Relaxed structures: Sr2FeAuO6

In Sr2FeAuO6, one Sr atom in 6 was replaced by Ca or La. All runs used one cell of 30 atoms, in which the atoms and the lattice relaxed.

Sr2FeAuO6 (R-3), spin-polarized, not the ground state, relaxed in r2SCAN+rVV10:
{"group": "R-3", "cell": {"a": 5.609, "c": 13.413}, "sites": [["Au", "3b", 0, 0, 0.5], ["Fe", "3a", 0, 0, 0], ["O", "18f", 0.0036, 0.4486, 0.749], ["Sr", "6c", 0, 0, 0.2499]]}

Ca substituting for Sr in Sr2FeAuO6 (R-3), 1 in 6, spin-polarized, not the ground state, relaxed in r2SCAN:
30
Lattice="-2.8066 4.8611 0 2.8066 4.8611 0 0 0 -13.3967" pbc="T T T"
Fe 0 0 -13.364
O -0.333 1.59 -12.254
O 1.596 3.778 -12.254
O -1.264 4.354 -12.254
Sr 0 6.481 -12.267
Au 0 3.241 -11.142
Ca 0 0 -10.072
O 0.441 4.874 -10.03
O -1.613 6.903 -10.03
O 1.172 7.667 -10.03
Fe 0 6.481 -8.949
O -1.235 5.401 -7.866
O 1.554 5.952 -7.866
O -0.318 8.092 -7.866
Sr 0 3.241 -7.832
Au 0 0 -6.726
O 0.305 1.636 -5.583
O -1.542 3.779 -5.583
O 1.237 4.307 -5.583
Sr 0 6.481 -5.586
Fe 0 3.241 -4.476
O -1.239 2.18 -3.363
O 1.538 2.698 -3.363
O -0.299 4.844 -3.363
Sr 0 0 -3.346
Au 0 6.481 -2.223
Sr 0 3.241 -1.114
O 1.268 5.397 -1.088
O -1.573 5.926 -1.088
O 0.305 8.122 -1.088

Ca substituting for Sr in Sr2FeAuO6 (R-3), 1 in 6, spin-polarized, not the ground state, relaxed in PBEsol (doubtful):
30
Lattice="-2.7947 4.8406 0 2.7947 4.8406 0 0 0 -13.1987" pbc="T T T"
Fe 0 0 -13.18
O -0.336 1.509 -12.069
O 1.655 3.795 -12.069
O -1.32 4.377 -12.069
Sr 0 6.454 -12.072
Au 0 3.227 -10.956
Ca 0 0 -10.052
O 0.469 4.949 -9.869
O -1.538 6.801 -9.869
O 1.069 7.613 -9.869
Fe 0 6.454 -8.805
Sr 0 3.227 -7.696
O -1.109 5.39 -7.749
O 1.476 6.026 -7.749
O -0.367 7.947 -7.749
Au 0 0 -6.651
O 0.317 1.7 -5.481
O -1.481 3.716 -5.481
O 1.164 4.265 -5.481
Sr 0 6.454 -5.515
Fe 0 3.227 -4.416
Sr 0 0 -3.301
O -1.156 2.185 -3.33
O 1.481 2.747 -3.33
O -0.325 4.749 -3.33
Au 0 6.454 -2.191
Sr 0 3.227 -1.115
O 1.312 5.323 -1.044
O -1.636 5.883 -1.044
O 0.324 8.156 -1.044

Ca substituting for Sr in Sr2FeAuO6 (R-3), 1 in 6, spin-polarized, not the ground state, relaxed in r2SCAN+rVV10:
30
Lattice="-2.7985 4.8472 0 2.7985 4.8472 0 0 0 -13.3417" pbc="T T T"
Fe 0 0 -13.308
O -0.332 1.586 -12.204
O 1.591 3.767 -12.204
O -1.259 4.342 -12.204
Sr 0 6.463 -12.218
Au 0 3.231 -11.097
Ca 0 0 -10.025
O 0.441 4.86 -9.989
O -1.609 6.883 -9.989
O 1.168 7.646 -9.989
Fe 0 6.463 -8.915
Sr 0 3.231 -7.799
O -1.232 5.385 -7.835
O 1.549 5.935 -7.835
O -0.318 8.069 -7.835
Au 0 0 -6.698
O 0.304 1.632 -5.559
O -1.537 3.768 -5.559
O 1.234 4.294 -5.559
Sr 0 6.463 -5.564
Fe 0 3.231 -4.457
Sr 0 0 -3.332
O -1.235 2.174 -3.349
O 1.533 2.69 -3.349
O -0.298 4.829 -3.349
Au 0 6.463 -2.214
Sr 0 3.231 -1.108
O 1.265 5.382 -1.084
O -1.569 5.908 -1.084
O 0.304 8.099 -1.084

La substituting for Sr in Sr2FeAuO6 (R-3), 1 in 6, spin-polarized, not the ground state, relaxed in r2SCAN:
30
Lattice="-2.8216 4.8872 0 2.8216 4.8872 0 0 0 -13.4952" pbc="T T T"
Sr 0 6.516 -12.415
O -0.319 1.557 -12.308
O 1.633 3.833 -12.308
O -1.314 4.385 -12.308
Au 0 3.258 -11.245
La 0 0 -10.153
O 0.369 4.92 -10.118
O -1.567 6.995 -10.118
O 1.198 7.634 -10.118
Fe 0 6.516 -8.969
O -1.255 5.426 -7.957
O 1.572 5.975 -7.957
O -0.317 8.148 -7.957
Sr 0 3.258 -7.807
Au 0 0 -6.755
O 0.312 1.66 -5.623
O -1.54 3.787 -5.623
O 1.228 4.328 -5.623
Sr 0 6.516 -5.567
Fe 0 3.258 -4.492
Sr 0 0 -3.387
O -1.23 2.193 -3.387
O 1.537 2.726 -3.387
O -0.308 4.856 -3.387
Au 0 6.516 -2.242
Sr 0 3.258 -1.177
O 1.279 5.416 -1.085
O -1.592 5.959 -1.085
O 0.314 8.174 -1.085
Fe 0 0 -0.039

La substituting for Sr in Sr2FeAuO6 (R-3), 1 in 6, spin-polarized, not the ground state, relaxed in r2SCAN+rVV10:
30
Lattice="-2.8131 4.8724 0 2.8131 4.8724 0 0 0 -13.4387" pbc="T T T"
Sr 0 6.497 -12.362
O -0.316 1.551 -12.259
O 1.628 3.823 -12.259
O -1.311 4.371 -12.259
Au 0 3.248 -11.199
La 0 0 -10.108
O 0.363 4.907 -10.076
O -1.559 6.977 -10.076
O 1.195 7.606 -10.076
Fe 0 6.497 -8.931
O -1.25 5.41 -7.922
O 1.566 5.957 -7.922
O -0.316 8.122 -7.922
Sr 0 3.248 -7.776
Au 0 0 -6.725
O 0.311 1.656 -5.599
O -1.534 3.775 -5.599
O 1.223 4.314 -5.599
Sr 0 6.497 -5.547
Fe 0 3.248 -4.473
Sr 0 0 -3.37
O -1.225 2.187 -3.373
O 1.532 2.718 -3.373
O -0.307 4.84 -3.373
Au 0 6.497 -2.234
Sr 0 3.248 -1.169
O 1.276 5.399 -1.082
O -1.589 5.941 -1.082
O 0.313 8.15 -1.082
Fe 0 0 -0.039
